Tetragonal TaPd9Ga2 from first principles

TaPd9Ga2 was derived from TaPd9Ga2 (P4/mmm) by rearranging the Ga and Ta atoms into a pattern of space group I4/mmm.

Our DFT code relaxed the cell in r2SCAN, with our DFT code's soft PAW datasets, plane waves to 500 eV, Gaussian smearing of 0.1 eV. That geometry also served for the hybrid HSE06 (our DFT code). A copy was also relaxed with PBEsol (our DFT code) and the machine-learned potential PET-OMat-S.

Computing times, on virtual CPUs of a shared Intel Xeon server
Method | k-points | One run
r2SCAN (our DFT code) | 6×6×6 | 4.4 min on 2 CPUs
r2SCAN (VASP) | 6×6×6 | not given
PBEsol (our DFT code) | 6×6×6 | 2.9 min on 2 CPUs
HSE06 (our DFT code) | 6×6×6 | 3.8 min on 16 CPUs
HSEsol (our DFT code) | 6×6×6 | 4.1 min on 16 CPUs
PET-OMat-S | n/a | under 1 s on 1 CPU
One run is the wall time to compute the 24-atom cell from scratch, at fixed geometry with those k-points, plus any analysis of its bands, orbitals and charges, which differs between methods.

HSE06 tends to make a metal's bands too wide and its moments too large, so a GGA is often nearer to measurement. The density of states is a broadened average over interpolated bands, and can be 20% or more from the value at the Fermi level itself. The k-mesh alone can make changes of about 3% in the density of states, so its trend here is hardly resolved.

The crystal is tetragonal, I4/mmm (No. 139), with a = 5.520 Å, c = 23.386 Å. Its sites are Ga 2a (0, 0, 0), 2b (0, 0, 1/2), 4e (0, 0, 0.1665); Ta 4e (0, 0, 0.3368); Pd 8g (0, 1/2, 0.1671), 16m (0.251, 0.251, 0.0841), 4c (0, 1/2, 0), 8f (1/4, 1/4, 1/4).

At 0 K, PBEsol finds a vibration that is very soft or unstable. In r2SCAN another ordering, of space group P4/mmm, lies 23 meV/atom lower.

Property | r2SCAN | HSE06 | PBEsol | PET-OMat-S
Formation energy (eV/atom) | −0.498 | n/a | −0.523 | −0.489
Volume per atom (Å³) | 14.85 | n/a | 14.57 | 15.27
Bulk modulus (GPa) | n/a | n/a | 202 | n/a
Density of states within 0.4 eV of E_F (states/eV per atom) | 0.43 | 0.26 | 0.46 | n/a

It has no band gap in r2SCAN, and the states at the Fermi level are mainly Pd d. It has none in HSE06 or HSEsol either.